Crystal record: Ca4Au2S (P21/m)

Ca4Au2S was built from Ba4Au2O (P21/m) by replacing Ba by Ca, then replacing O by S.

Method
r2SCAN: meta-GGA DFT (VASP), gave the structure
HSE06: hybrid DFT (VASP), at the r2SCAN geometry
PBEsol: plane-wave DFT (VASP), relaxed for itself

Computing times, on virtual CPUs of a shared Intel Xeon server
Method | k-points | One run
r2SCAN (VASP) | 5×5×4 | not given
r2SCAN (GPAW) | 5×5×4 | 88 min on 8 CPUs
PBEsol (VASP) | 5×5×4 | not given
v2-sregTM (VASP) | 5×5×4 | not given
HSE06 (VASP) | 6×6×4 | not given
One run is the wall time to compute the 14-atom cell from scratch, at fixed geometry with those k-points, plus any analysis of its bands, orbitals and charges, which differs between methods. HSE06 (VASP) takes its exact exchange from every second k-point along each axis.

A machine-learned potential finds that this structure, once disturbed, distorts and gains at least 63 meV per atom. The formation energy's elemental references include the S8 molecule. HSE06 tends to make a metal's bands too wide and its moments too large, so a GGA is often nearer to measurement. The density of states is a broadened average over interpolated bands, and can be 20% or more from the value at the Fermi level itself.

Structure
The crystal is monoclinic (P21/m). Its primitive cell in fractional coordinates:
a, b, c = 7.107, 7.004, 8.601 Å; α, β, γ = 90°, 105.88°, 90°
S 0.1988 0.25 0.1559
S 0.8012 0.75 0.8441
Ca 0.0458 0.25 0.4055
Ca 0.9542 0.75 0.5945
Ca 0.0047 0.25 0.8471
Ca 0.9953 0.75 0.1529
Ca 0.4991 0.0005 0.2476
Ca 0.5009 0.9995 0.7524
Ca 0.5009 0.5005 0.7524
Ca 0.4991 0.4995 0.2476
Au 0.706 0.25 0.0539
Au 0.294 0.75 0.9461
Au 0.6973 0.25 0.5396
Au 0.3027 0.75 0.4604

Properties
Formation energy (eV/atom): r2SCAN gives −0.943, PBEsol gives −0.826
Volume per atom (Å³): r2SCAN gives 29.41, PBEsol gives 27.40
Density of states within 0.4 eV of E_F (states/eV per atom): r2SCAN gives 0.50, HSE06 gives 0.38, PBEsol gives 0.56

It has no band gap in r2SCAN, and the states at the Fermi level are mainly Ca d and Au p. It has none in HSE06 either.

Stability
At 0 K, the machine-learned potential MACE-MPA-0 finds it unstable, with imaginary vibration at the zone centre (down to 85i cm⁻¹).